Nb2NiAl8 (P4/mmm)

This crystal was built from Zr2NiAl8 (P4/mmm) by replacing Zr by Nb.

The DFT code relaxed the cell in r2SCAN, with the DFT code's soft PAW datasets, plane waves to 500 eV, Gaussian smearing of 0.1 eV. A copy was also relaxed with the hybrid HSE06 and PBEsol.

Computing times, on virtual CPUs of a shared AMD EPYC server
Method | k-points | One run
r2SCAN | 7×7×3 | 16 s on 1 CPU
PBEsol | 7×7×3 | 19 s on 1 CPU
r2SCAN+SOC | 7×7×3 | 40 s on 1 CPU
HSEsol | 7×7×3 | 48 s on 2 CPUs
HSE06 | 7×7×3 | 48 s on 2 CPUs
PBEsol+DMFT (w2dynamics) | 8×8×4 | not given
One run is the wall time to compute the 11-atom cell from scratch, at fixed geometry with those k-points, plus any analysis of its bands, orbitals and charges, which differs between methods. DMFT's k-points and times are for primitive cells, which can have fewer atoms, and one run covers its bands and all the iterations of its loop.

The properties listed below are for a state with no moment on Ni. The resistivity is only the part that phonons cause in a perfect, ordered crystal, by the Boltzmann equation with harmonic phonons and no thermal expansion. In tests, half of 74 compounds measured 1.1 to 2 times r2SCAN's value, or 1.2 to 2.1 times PBEsol's, in part from their defects. A quarter measured more, carbides often several times as much, and a few about a third less than was computed. The mean over directions is the inverse of the mean conductivity, and is near a polycrystal's value. HSE06 tends to make a metal's bands too wide and its moments too large, so a GGA is often nearer to measurement.

data_Nb2NiAl8
_symmetry_space_group_name_H-M 'P4/mmm'
_symmetry_Int_Tables_number 123
_cell_length_a 4.017
_cell_length_b 4.017
_cell_length_c 10.539
_cell_angle_alpha 90
_cell_angle_beta 90
_cell_angle_gamma 90
loop_
_atom_site_label
_atom_site_fract_x
_atom_site_fract_y
_atom_site_fract_z
Al1 0 0.5 0.5
Al2 0.5 0.5 0.3093
Al3 0 0.5 0.1259
Ni1 0 0 0
Nb1 0 0 0.3189

Property | r2SCAN | HSE06 | PBEsol
Formation energy (eV/atom) | −0.366 | −0.379 | −0.321
Volume per atom (Å³) | 15.46 | 15.43 | 15.37
Resistivity from phonons at 300 K (mean over directions), in μΩ cm | 38.9 | n/a | 42.7
Bulk modulus (GPa) | n/a | 130 | 128

It has no band gap in r2SCAN, and the states at the Fermi level are mainly Nb d and Al p. It has none in HSEsol or HSE06 either. Dynamical mean-field theory (PBEsol+DMFT in w2dynamics; U = 3 eV and J = 0.48 eV on Nb d; U = 8.5 eV and J = 0.93 eV on Ni d) describes the paramagnet at 600 K. Such results depend on U and J. The paramagnet is a Fermi liquid. It has a mass enhancement of 1.1 and no large unscreened d moment.

At 0 K, r2SCAN finds no imaginary vibration in a supercell of 198 atoms.